Relaxed structures: SnGeSe2

Biaxial strain was applied to SnGeSe2 in the (001) plane. Positive strain is tensile. Indices refer to the conventional cell of the ordered crystal (Pmc21). The atoms and the rest of the lattice relaxed, so that the only stress is the imposed one.

SnGeSe2 (Pmc21), -1.5% biaxial strain in the (001) plane, relaxed in rev-vdW-DF2 (VASP):
{"group": "Pmc2_1", "cell": {"a": 3.97, "b": 4.381, "c": 11.369}, "sites": [["Ge", "2a", 0, 0.1338, 0.625], ["Se", "2a", 0, 0.2191, 0.8472], ["Se", "2b", 0.5, 0.256, 0.1393], ["Sn", "2b", 0.5, 0.3451, 0.3885]]}

SnGeSe2 (Pmc21), -0.75% biaxial strain in the (001) plane, relaxed in rev-vdW-DF2 (VASP):
{"group": "Pmc2_1", "cell": {"a": 4.0, "b": 4.414, "c": 11.332}, "sites": [["Ge", "2a", 0, 0.1328, 0.6251], ["Se", "2a", 0, 0.2208, 0.8478], ["Se", "2b", 0.5, 0.2528, 0.1392], ["Sn", "2b", 0.5, 0.3477, 0.3879]]}

SnGeSe2 (Pmc21), +0.75% biaxial strain in the (001) plane, relaxed in rev-vdW-DF2 (VASP):
{"group": "Pmc2_1", "cell": {"a": 4.061, "b": 4.481, "c": 11.261}, "sites": [["Ge", "2a", 0, 0.1287, 0.625], ["Se", "2a", 0, 0.2229, 0.8487], ["Se", "2b", 0.5, 0.2476, 0.139], ["Sn", "2b", 0.5, 0.3554, 0.3873]]}

SnGeSe2 (Pmc21), +1.5% biaxial strain in the (001) plane, relaxed in rev-vdW-DF2 (VASP):
{"group": "Pmc2_1", "cell": {"a": 4.091, "b": 4.514, "c": 11.225}, "sites": [["Ge", "2a", 0, 0.1272, 0.6249], ["Se", "2a", 0, 0.2246, 0.849], ["Se", "2b", 0.5, 0.2445, 0.139], ["Sn", "2b", 0.5, 0.3589, 0.3871]]}

SnGeSe2 (Pmc21), +1.5% biaxial strain in the (001) plane, other dimensions held, relaxed in rev-vdW-DF2 (VASP):
{"group": "Pmc2_1", "cell": {"a": 4.091, "b": 4.514, "c": 11.299}, "sites": [["Ge", "2a", 0, 0.1269, 0.6258], ["Se", "2a", 0, 0.2236, 0.8487], ["Se", "2b", 0.5, 0.2456, 0.1394], ["Sn", "2b", 0.5, 0.3592, 0.3861]]}
